Relaxed structures: K3TaNb2O9

Shear strain was applied to K3TaNb2O9 between [110] and [001]. The strain is the decrease of the right angle between them, in hundredths of a radian. Only the atoms relaxed in the strained cells.

K3TaNb2O9 (P4mm), +1.5% shear strain between [110] and [001], relaxed in PBEsol (VASP) (doubtful: the cells may differ in a second way, such as a distortion that only some of them made, so their differences needn't come from the stated change):
{"group": "Cm", "cell": {"a": 5.627, "b": 5.626, "c": 12.083, "beta": 90.86}, "sites": [["K", "2a", 0.4946, 0, 0.1647], ["K", "2a", 0.4964, 0, 0.4979], ["K", "2a", 0.4982, 0, 0.8322], ["Nb", "2a", 0.4859, 0.5, 0.3353], ["Nb", "2a", 0.4868, 0.5, 0.0022], ["O", "2a", 0.003, 0, 0.4924], ["O", "2a", 0.0037, 0, 0.8261], ["O", "2a", 0.0044, 0, 0.1592], ["O", "4b", 0.2515, 0.2501, 0.6591], ["O", "4b", 0.2559, 0.2495, 0.3261], ["O", "4b", 0.2567, 0.2494, 0.9931], ["Ta", "2a", 0.4989, 0.5, 0.6684]]}

K3TaNb2O9 (P4mm), +3% shear strain between [110] and [001], relaxed in PBEsol (VASP) (doubtful: the cells may differ in a second way, such as a distortion that only some of them made, so their differences needn't come from the stated change):
{"group": "Cm", "cell": {"a": 5.627, "b": 5.626, "c": 12.084, "beta": 91.72}, "sites": [["K", "2a", 0.0021, 0.5, 0.1678], ["K", "2a", 0.0042, 0.5, 0.5019], ["K", "2a", 0.0056, 0.5, 0.8353], ["Nb", "2a", 0.0131, 0, 0.9977], ["Nb", "2a", 0.0148, 0, 0.6646], ["O", "2a", 0.4951, 0.5, 0.8407], ["O", "2a", 0.4957, 0.5, 0.1739], ["O", "2a", 0.4968, 0.5, 0.5075], ["O", "4b", 0.2432, 0.2508, 0.0071], ["O", "4b", 0.2438, 0.2506, 0.6741], ["O", "4b", 0.2484, 0.2501, 0.3409], ["Ta", "2a", 0.0019, 0, 0.3315]]}

K3TaNb2O9 (P4mm), +4.5% shear strain between [110] and [001], relaxed in PBEsol (VASP) (doubtful: the cells may differ in a second way, such as a distortion that only some of them made, so their differences needn't come from the stated change):
{"group": "Cm", "cell": {"a": 5.628, "b": 5.626, "c": 12.086, "beta": 92.58}, "sites": [["K", "2a", 0.0024, 0.5, 0.1677], ["K", "2a", 0.0047, 0.5, 0.5018], ["K", "2a", 0.006, 0.5, 0.8352], ["Nb", "2a", 0.0139, 0, 0.9976], ["Nb", "2a", 0.0152, 0, 0.6645], ["O", "2a", 0.4944, 0.5, 0.8408], ["O", "2a", 0.4949, 0.5, 0.1739], ["O", "2a", 0.4963, 0.5, 0.5076], ["O", "4b", 0.2427, 0.2509, 0.0072], ["O", "4b", 0.2439, 0.2507, 0.6742], ["O", "4b", 0.2482, 0.2503, 0.341], ["Ta", "2a", 0.0025, 0, 0.3313]]}
